Relaxed structures: CoSe2

Sheets with different numbers of (0001) layers were taken from layered CoSe2, stacked as in the bulk. Each sheet stands free in vacuum, and its atoms and in-plane lattice relaxed.

CoSe2 (P-3m1), relaxed in r2SCAN+rVV10 (our DFT code):
{"group": "P-3m1", "cell": {"a": 3.449, "c": 5.174}, "sites": [["Co", "1a", 0, 0, 0], ["Se", "2d", "1/3", "2/3", 0.2425]]}

CoSe2 (P-3m1), relaxed in rVV10 (our DFT code):
{"group": "P-3m1", "cell": {"a": 3.521, "c": 5.243}, "sites": [["Co", "1a", 0, 0, 0], ["Se", "2d", "1/3", "2/3", 0.2436]]}

CoSe2 (P-3m1), relaxed in LDA (GPAW):
{"group": "P-3m1", "cell": {"a": 3.421, "c": 4.896}, "sites": [["Co", "1a", 0, 0, 0], ["Se", "2d", "1/3", "2/3", 0.2505]]}

A sheet of CoSe2 (P-3m1), 1 layer, relaxed in r2SCAN+rVV10 (our DFT code):
3
Lattice="3.3072 0 0 -1.6536 2.8641 0 0 0 15.554" pbc="T T F"
Se 0 1.909 6.396
Co 0 0 7.777
Se 1.654 0.955 9.158

A sheet of CoSe2 (P-3m1), 1 layer, relaxed in rVV10 (our DFT code):
3
Lattice="3.3898 0 0 -1.6949 2.9356 0 0 0 15.554" pbc="T T F"
Se 0 1.957 6.388
Co 0 0 7.777
Se 1.695 0.979 9.166

A sheet of CoSe2 (P-3m1), 1 layer, relaxed in LDA (GPAW):
3
Lattice="3.2763 0 0 -1.6382 2.8374 0 0 0 15.554" pbc="T T F"
Se 0 1.892 6.432
Co 0 0 7.777
Se 1.638 0.946 9.122

A sheet of CoSe2 (P-3m1), 2 layers, relaxed in r2SCAN+rVV10 (our DFT code):
6
Lattice="3.3916 0 0 -1.6958 2.9372 0 0 0 20.7942" pbc="T T F"
Se 0 1.958 6.453
Co 0 0 7.801
Se 1.696 0.979 9.066
Se 0 1.958 11.728
Co 0 0 12.993
Se 1.696 0.979 14.341

A sheet of CoSe2 (P-3m1), 2 layers, relaxed in rVV10 (our DFT code):
6
Lattice="3.4641 0 0 -1.732 3 0 0 0 20.7942" pbc="T T F"
Se 0 2 6.392
Co 0 0 7.754
Se 1.732 1 9.044
Se 0 2 11.75
Co 0 0 13.04
Se 1.732 1 14.403

A sheet of CoSe2 (P-3m1), 2 layers, relaxed in LDA (GPAW):
6
Lattice="3.3632 0 0 -1.6816 2.9126 0 0 0 20.7942" pbc="T T F"
Se 0 1.942 6.616
Co 0 0 7.916
Se 1.682 0.971 9.162
Se 0 1.942 11.633
Co 0 0 12.879
Se 1.682 0.971 14.179

A sheet of CoSe2 (P-3m1), 3 layers, relaxed in r2SCAN+rVV10 (our DFT code):
9
Lattice="3.4089 0 0 -1.7045 2.9522 0 0 0 26.0344" pbc="T T F"
Se 0 1.968 6.463
Co 0 0 7.803
Se 1.704 0.984 9.055
Se 0 1.968 11.738
Co 0 0 13.017
Se 1.704 0.984 14.296
Se 0 1.968 16.979
Co 0 0 18.231
Se 1.704 0.984 19.572

A sheet of CoSe2 (P-3m1), 3 layers, relaxed in rVV10 (our DFT code):
9
Lattice="3.483 0 0 -1.7415 3.0164 0 0 0 26.0344" pbc="T T F"
Se 0 2.011 6.376
Co 0 0 7.729
Se 1.742 1.005 9.005
Se 0 2.011 11.718
Co 0 0 13.017
Se 1.742 1.005 14.316
Se 0 2.011 17.03
Co 0 0 18.305
Se 1.742 1.005 19.658

A sheet of CoSe2 (P-3m1), 3 layers, relaxed in LDA (GPAW):
9
Lattice="3.3823 0 0 -1.6911 2.9292 0 0 0 26.0344" pbc="T T F"
Se 0 1.953 6.77
Co 0 0 8.059
Se 1.691 0.976 9.292
Se 0 1.953 11.768
Co 0 0 13.017
Se 1.691 0.976 14.266
Se 0 1.953 16.743
Co 0 0 17.975
Se 1.691 0.976 19.264
